Relaxed structures: CaFe3O5

In CaFe3O5, a fraction x of the Ca atoms was replaced by Mg. Every composition used one cell of 18 atoms with 2 of these sites, and the atoms and the lattice relaxed.

CaFe3O5 (Cmcm), spin-polarized, relaxed in r2SCAN (VASP):
{"group": "Cmcm", "cell": {"a": 3.035, "b": 9.933, "c": 12.685}, "sites": [["Ca", "4c", 0, 0.4816, 0.75], ["Fe", "4a", 0, 0, 0], ["Fe", "8f", 0, 0.2656, 0.1094], ["O", "4c", 0, 0.1921, 0.25], ["O", "8f", 0, 0.0951, 0.6351], ["O", "8f", 0, 0.3591, 0.5477]]}

CaFe3O5 (Cmcm), spin-polarized, relaxed in PBEsol (VASP) (doubtful):
{"group": "Cmcm", "cell": {"a": 3.018, "b": 9.453, "c": 12.527}, "sites": [["Ca", "4c", 0, 0.4877, 0.75], ["Fe", "4a", 0, 0, 0], ["Fe", "8f", 0, 0.2598, 0.1056], ["O", "4c", 0, 0.1919, 0.25], ["O", "8f", 0, 0.099, 0.6312], ["O", "8f", 0, 0.3784, 0.5471]]}

CaMgFe6O10 (Amm2), spin-polarized, relaxed in PBEsol (VASP) (doubtful):
{"group": "Amm2", "cell": {"a": 12.422, "b": 2.95, "c": 9.431}, "sites": [["Ca", "2a", 0, 0, 0.5108], ["Fe", "4c", 0.1465, 0, 0.259], ["Fe", "4c", 0.2561, 0, 0.9996], ["Fe", "4c", 0.3638, 0, 0.7366], ["Mg", "2b", 0.5, 0, 0.4841], ["O", "2a", 0, 0, 0.1933], ["O", "2b", 0.5, 0, 0.8343], ["O", "4c", 0.1218, 0, 0.9034], ["O", "4c", 0.2091, 0, 0.6229], ["O", "4c", 0.2998, 0, 0.3757], ["O", "4c", 0.3932, 0, 0.0916]]}

MgFe3O5 (Cmcm), spin-polarized, not the ground state, unstable to distortion according to a learned potential, relaxed in PBEsol (VASP) (doubtful):
{"group": "Cmcm", "cell": {"a": 2.83, "b": 9.569, "c": 12.307}, "sites": [["Fe", "4a", 0, 0, 0], ["Fe", "8f", 0, 0.2682, 0.1133], ["Mg", "4c", 0, 0.4815, 0.75], ["O", "4c", 0, 0.1714, 0.25], ["O", "8f", 0, 0.0833, 0.6424], ["O", "8f", 0, 0.3699, 0.5416]]}
